Relaxed structures: AgCu2Al

In AgCu2Al, every Ag atom was replaced by Ir or Pt. Each began in the structure of AgCu2Al, and the atoms and the lattice relaxed within its symmetry.

AgCu2Al (R3m), unstable to distortion according to a learned potential, relaxed in optB88-vdW (SIESTA):
{"group": "R3m", "cell": {"a": 4.315, "c": 21.273}, "sites": [["Ag", "3a", 0, 0, 0.2464], ["Ag", "3a", 0, 0, 0.3782], ["Al", "3a", 0, 0, 0.5033], ["Al", "3a", 0, 0, 0.9956], ["Cu", "3a", 0, 0, 0.1205], ["Cu", "3a", 0, 0, 0.6305], ["Cu", "3a", 0, 0, 0.755], ["Cu", "3a", 0, 0, 0.8705]]}

IrCu2Al (R3m), unstable to distortion according to a learned potential, relaxed in PBEsol (VASP):
{"group": "R3m", "cell": {"a": 4.112, "c": 20.758}, "sites": [["Al", "3a", 0, 0, 0.0045], ["Al", "3a", 0, 0, 0.4961], ["Cu", "3a", 0, 0, 0.1295], ["Cu", "3a", 0, 0, 0.2453], ["Cu", "3a", 0, 0, 0.3657], ["Cu", "3a", 0, 0, 0.8805], ["Ir", "3a", 0, 0, 0.6237], ["Ir", "3a", 0, 0, 0.7547]]}

IrCu2Al (R3m), unstable to distortion according to a learned potential, relaxed in optB88-vdW (SIESTA):
{"group": "R3m", "cell": {"a": 4.175, "c": 21.075}, "sites": [["Al", "3a", 0, 0, 0.0035], ["Al", "3a", 0, 0, 0.4968], ["Cu", "3a", 0, 0, 0.1284], ["Cu", "3a", 0, 0, 0.2451], ["Cu", "3a", 0, 0, 0.3667], ["Cu", "3a", 0, 0, 0.8803], ["Ir", "3a", 0, 0, 0.6241], ["Ir", "3a", 0, 0, 0.7552]]}

PtCu2Al (R3m), unstable to distortion according to a learned potential, relaxed in PBEsol (VASP):
{"group": "R3m", "cell": {"a": 4.152, "c": 20.742}, "sites": [["Al", "3a", 0, 0, 0.0033], ["Al", "3a", 0, 0, 0.4967], ["Cu", "3a", 0, 0, 0.128], ["Cu", "3a", 0, 0, 0.2449], ["Cu", "3a", 0, 0, 0.3682], ["Cu", "3a", 0, 0, 0.8808], ["Pt", "3a", 0, 0, 0.6222], ["Pt", "3a", 0, 0, 0.756]]}

PtCu2Al (R3m), unstable to distortion according to a learned potential, relaxed in optB88-vdW (SIESTA):
{"group": "R3m", "cell": {"a": 4.218, "c": 21.099}, "sites": [["Al", "3a", 0, 0, 0.5028], ["Al", "3a", 0, 0, 0.9978], ["Cu", "3a", 0, 0, 0.1199], ["Cu", "3a", 0, 0, 0.6307], ["Cu", "3a", 0, 0, 0.7551], ["Cu", "3a", 0, 0, 0.8724], ["Pt", "3a", 0, 0, 0.2437], ["Pt", "3a", 0, 0, 0.3777]]}

IrCu2Al (R3m), held on the lattice of AgCu2Al, relaxed in r2SCAN (VASP):
{"group": "R3m", "cell": {"a": 4.25, "c": 20.941}, "sites": [["Al", "3a", 0, 0, 0.0026], ["Al", "3a", 0, 0, 0.4966], ["Cu", "3a", 0, 0, 0.1277], ["Cu", "3a", 0, 0, 0.246], ["Cu", "3a", 0, 0, 0.3671], ["Cu", "3a", 0, 0, 0.8806], ["Ir", "3a", 0, 0, 0.624], ["Ir", "3a", 0, 0, 0.7554]]}

IrCu2Al (R3m), held on the lattice of AgCu2Al, relaxed in PBEsol (VASP):
{"group": "R3m", "cell": {"a": 4.232, "c": 20.846}, "sites": [["Al", "3a", 0, 0, 0.0032], ["Al", "3a", 0, 0, 0.4962], ["Cu", "3a", 0, 0, 0.1278], ["Cu", "3a", 0, 0, 0.2461], ["Cu", "3a", 0, 0, 0.3669], ["Cu", "3a", 0, 0, 0.8808], ["Ir", "3a", 0, 0, 0.6238], ["Ir", "3a", 0, 0, 0.7551]]}

IrCu2Al (R3m), held on the lattice of AgCu2Al, relaxed in optB88-vdW (SIESTA):
{"group": "R3m", "cell": {"a": 4.315, "c": 21.269}, "sites": [["Al", "3a", 0, 0, 0.5029], ["Al", "3a", 0, 0, 0.998], ["Cu", "3a", 0, 0, 0.12], ["Cu", "3a", 0, 0, 0.632], ["Cu", "3a", 0, 0, 0.7538], ["Cu", "3a", 0, 0, 0.8732], ["Ir", "3a", 0, 0, 0.2444], ["Ir", "3a", 0, 0, 0.3757]]}
